Computed properties of Zn2MoO4 (C2/c)

Zn2MoO4 was modelled from Zn2WO4 (C2/c) by replacing W by Mo.

How was it computed?
Structure relaxed by HSE06 in the program VASP. Also run on that structure: mBJ (VASP). Relaxed separately: r2SCAN (VASP) and the machine-learned potential MACE-MPA-0.

Computing times, on virtual CPUs of a shared Intel Xeon server
Method | k-points | One run
HSE06 (VASP) | 2×2×3 | 4.7 min on 16 CPUs
r2SCAN (VASP) | 5×5×6 | 3.4 min on 12 CPUs
mBJ (VASP) | 5×5×6 | 12 min on 4 CPUs
MACE-MPA-0 | n/a | under 1 s on 1 CPU
One run is the wall time to compute the 14-atom cell from scratch, at fixed geometry with those k-points, plus any analysis of its bands, orbitals and charges, which differs between methods. Semilocal runs correct the energies, forces and stresses of HSE06 (VASP) for a coarse k-mesh, and a single run's time leaves them out.

The HSE06 k-mesh is coarse, which can put its gap about 0.1 eV off.

What does the calculation predict?
Property | Method and value
Band gap (eV) | HSE06 gives 1.47, r2SCAN gives 0.78, mBJ gives 0.70
Formation energy (eV/atom) | HSE06 gives −1.525, r2SCAN gives −1.681
Volume per atom (Å³) | HSE06 gives 13.54, r2SCAN gives 13.28, MACE-MPA-0 gives 14.52
Bulk modulus (GPa) | MACE-MPA-0 gives 58
Harmonic-mean hole mass (m_e) | r2SCAN gives 0.37

In HSE06 the gap is nearly direct.

What is known of its stability?
At 0 K, MACE-MPA-0 finds no imaginary vibration in a supercell of 28 atoms.

Where are the atoms?
The crystal is monoclinic (C2/c). Its primitive cell in extended XYZ format, in Å:
14
Lattice="3.9685 -5.5159 -0.0081 3.9685 5.5159 -0.0081 -2.03 0 4.3331" pbc="T T T"
O 4.897 -0.535 0.622
O 1.01 0.535 3.695
O 2.025 -0.535 1.529
O 3.882 0.535 2.788
O 3.77 -2.242 2.89
O 2.137 2.242 1.427
O 1.122 -2.242 3.594
O 4.785 2.242 0.723
Zn 0.22 1.269 2.02
Zn 5.687 -1.269 2.297
Zn 6.702 1.269 0.13
Zn -0.795 -1.269 4.186
Mo 3.461 1.154 1.075
Mo 2.446 -1.154 3.242

Mo has 6 O at 1.75 to 2.26 Å.